Relaxed structures: NiAg8

In NiAg8, one Ag atom in 24 (next to 10 Ag and 2 Ni) was replaced by Pd, Pt or Au. All runs used one cell of 27 atoms, in which the atoms and the lattice relaxed.

NiAg8 (I4/mmm), relaxed in HSE06:
{"group": "I4/mmm", "cell": {"a": 8.653, "c": 4.057}, "sites": [["Ag", "8h", 0.1619, 0.1619, 0.5], ["Ag", "8i", 0, 0.3281, 0], ["Ni", "2a", 0, 0, 0]]}

Pd substituting for Ag (next to 10 Ag and 2 Ni) in NiAg8 (I4/mmm), 1 in 24, relaxed in r2SCAN:
{"group": "Fmm2", "cell": {"a": 12.072, "b": 12.102, "c": 12.116}, "sites": [["Ag", "4a", 0, 0, 0.3378], ["Ag", "8c", 0, 0.1621, 0.5002], ["Ag", "8c", 0, 0.163, 0.8346], ["Ag", "8c", 0, 0.164, 0.164], ["Ag", "8d", 0.1662, 0, 0.8372], ["Ag", "8d", 0.1664, 0, 0.1623], ["Ag", "16e", 0.1659, 0.1635, 0.6641], ["Ag", "16e", 0.1666, 0.1641, 0.3359], ["Ag", "16e", 0.1667, 0.1615, 0], ["Ni", "4a", 0, 0, 0.0007], ["Ni", "8d", 0.1645, 0, 0.5022], ["Pd", "4a", 0, 0, 0.6606]]}

Pd substituting for Ag (next to 10 Ag and 2 Ni) in NiAg8 (I4/mmm), 1 in 24, relaxed in PBEsol:
{"group": "Fmm2", "cell": {"a": 11.946, "b": 11.971, "c": 11.98}, "sites": [["Ag", "4a", 0, 0, 0.3374], ["Ag", "8c", 0, 0.1625, 0.5002], ["Ag", "8c", 0, 0.1634, 0.8345], ["Ag", "8c", 0, 0.1642, 0.1643], ["Ag", "8d", 0.1662, 0, 0.8369], ["Ag", "8d", 0.1665, 0, 0.1626], ["Ag", "16e", 0.166, 0.1638, 0.6643], ["Ag", "16e", 0.1667, 0.1643, 0.3357], ["Ag", "16e", 0.1667, 0.162, 0], ["Ni", "4a", 0, 0, 0.0005], ["Ni", "8d", 0.1646, 0, 0.5021], ["Pd", "4a", 0, 0, 0.661]]}

Pd substituting for Ag (next to 10 Ag and 2 Ni) in NiAg8 (I4/mmm), 1 in 24, relaxed in HSE06:
{"group": "Fmm2", "cell": {"a": 12.176, "b": 12.176, "c": 12.2}, "sites": [["Ag", "4a", 0, 0, 0.6628], ["Ag", "8c", 0, 0.166, 0.1627], ["Ag", "8c", 0, 0.1663, 0.8378], ["Ag", "8d", 0.161, 0, 0.4995], ["Ag", "8d", 0.1632, 0, 0.1652], ["Ag", "8d", 0.1642, 0, 0.8362], ["Ag", "16e", 0.1618, 0.1666, 0], ["Ag", "16e", 0.163, 0.1658, 0.3361], ["Ag", "16e", 0.164, 0.1666, 0.6641], ["Ni", "4a", 0, 0, 0.9992], ["Ni", "8c", 0, 0.1653, 0.4985], ["Pd", "4a", 0, 0, 0.3379]]}

Pt substituting for Ag (next to 10 Ag and 2 Ni) in NiAg8 (I4/mmm), 1 in 24, relaxed in r2SCAN:
{"group": "Fmm2", "cell": {"a": 12.043, "b": 12.147, "c": 12.108}, "sites": [["Ag", "4a", 0, 0, 0.6613], ["Ag", "8c", 0, 0.1619, 0.1663], ["Ag", "8c", 0, 0.1628, 0.8357], ["Ag", "8c", 0, 0.1655, 0.5008], ["Ag", "8d", 0.1666, 0, 0.1633], ["Ag", "8d", 0.1666, 0, 0.8374], ["Ag", "16e", 0.166, 0.1645, 0.3357], ["Ag", "16e", 0.1666, 0.1641, 0.6639], ["Ag", "16e", 0.1671, 0.1605, 0.0002], ["Ni", "4a", 0, 0, 0.9991], ["Ni", "8d", 0.1615, 0, 0.495], ["Pt", "4a", 0, 0, 0.3436]]}

Pt substituting for Ag (next to 10 Ag and 2 Ni) in NiAg8 (I4/mmm), 1 in 24, relaxed in PBEsol:
{"group": "Fmm2", "cell": {"a": 11.924, "b": 12.004, "c": 11.976}, "sites": [["Ag", "4a", 0, 0, 0.6619], ["Ag", "8c", 0, 0.1626, 0.1662], ["Ag", "8c", 0, 0.1633, 0.8355], ["Ag", "8c", 0, 0.1652, 0.5006], ["Ag", "8d", 0.1665, 0, 0.1634], ["Ag", "8d", 0.1666, 0, 0.8371], ["Ag", "16e", 0.1661, 0.1647, 0.3355], ["Ag", "16e", 0.1666, 0.1643, 0.6642], ["Ag", "16e", 0.167, 0.1612, 0.0001], ["Ni", "4a", 0, 0, 0.9994], ["Ni", "8d", 0.1623, 0, 0.4958], ["Pt", "4a", 0, 0, 0.3422]]}

Pt substituting for Ag (next to 10 Ag and 2 Ni) in NiAg8 (I4/mmm), 1 in 24, relaxed in HSE06:
{"group": "Fmm2", "cell": {"a": 12.145, "b": 12.215, "c": 12.189}, "sites": [["Ag", "4a", 0, 0, 0.6618], ["Ag", "8c", 0, 0.1622, 0.1662], ["Ag", "8c", 0, 0.163, 0.8359], ["Ag", "8c", 0, 0.164, 0.5002], ["Ag", "8d", 0.1662, 0, 0.1635], ["Ag", "8d", 0.1665, 0, 0.8375], ["Ag", "16e", 0.1657, 0.1638, 0.3359], ["Ag", "16e", 0.1665, 0.164, 0.6639], ["Ag", "16e", 0.1669, 0.1608, 0.0001], ["Ni", "4a", 0, 0, 0.9989], ["Ni", "8d", 0.162, 0, 0.4954], ["Pt", "4a", 0, 0, 0.3419]]}

Au substituting for Ag (next to 10 Ag and 2 Ni) in NiAg8 (I4/mmm), 1 in 24, relaxed in r2SCAN:
{"group": "Fmm2", "cell": {"a": 12.019, "b": 12.203, "c": 12.153}, "sites": [["Ag", "4a", 0, 0, 0.6611], ["Ag", "8c", 0, 0.1632, 0.8356], ["Ag", "8c", 0, 0.1632, 0.1647], ["Ag", "8c", 0, 0.165, 0.501], ["Ag", "8d", 0.1667, 0, 0.8378], ["Ag", "8d", 0.1671, 0, 0.162], ["Ag", "16e", 0.1666, 0.1641, 0.664], ["Ag", "16e", 0.1668, 0.165, 0.3356], ["Ag", "16e", 0.167, 0.1611, 0], ["Au", "4a", 0, 0, 0.3419], ["Ni", "4a", 0, 0, 0.9992], ["Ni", "8d", 0.1648, 0, 0.4984]]}

Au substituting for Ag (next to 10 Ag and 2 Ni) in NiAg8 (I4/mmm), 1 in 24, relaxed in PBEsol:
{"group": "Fmm2", "cell": {"a": 11.922, "b": 12.044, "c": 12.005}, "sites": [["Ag", "4a", 0, 0, 0.6618], ["Ag", "8c", 0, 0.1636, 0.8354], ["Ag", "8c", 0, 0.1637, 0.1649], ["Ag", "8c", 0, 0.1648, 0.5008], ["Ag", "8d", 0.1667, 0, 0.8374], ["Ag", "8d", 0.167, 0, 0.1625], ["Ag", "16e", 0.1666, 0.1643, 0.6643], ["Ag", "16e", 0.1668, 0.1651, 0.3354], ["Ag", "16e", 0.1669, 0.1617, 0], ["Au", "4a", 0, 0, 0.3406], ["Ni", "4a", 0, 0, 0.9994], ["Ni", "8d", 0.1652, 0, 0.4987]]}

Au substituting for Ag (next to 10 Ag and 2 Ni) in NiAg8 (I4/mmm), 1 in 24, relaxed in HSE06:
{"group": "Fmm2", "cell": {"a": 12.15, "b": 12.271, "c": 12.216}, "sites": [["Ag", "4a", 0, 0, 0.6613], ["Ag", "8c", 0, 0.1631, 0.1648], ["Ag", "8c", 0, 0.1632, 0.8357], ["Ag", "8c", 0, 0.1643, 0.5007], ["Ag", "8d", 0.1667, 0, 0.8379], ["Ag", "8d", 0.167, 0, 0.1622], ["Ag", "16e", 0.1666, 0.164, 0.664], ["Ag", "16e", 0.1666, 0.1646, 0.3358], ["Ag", "16e", 0.1669, 0.1613, 0.0001], ["Au", "4a", 0, 0, 0.3412], ["Ni", "4a", 0, 0, 0.9994], ["Ni", "8d", 0.1646, 0, 0.4983]]}
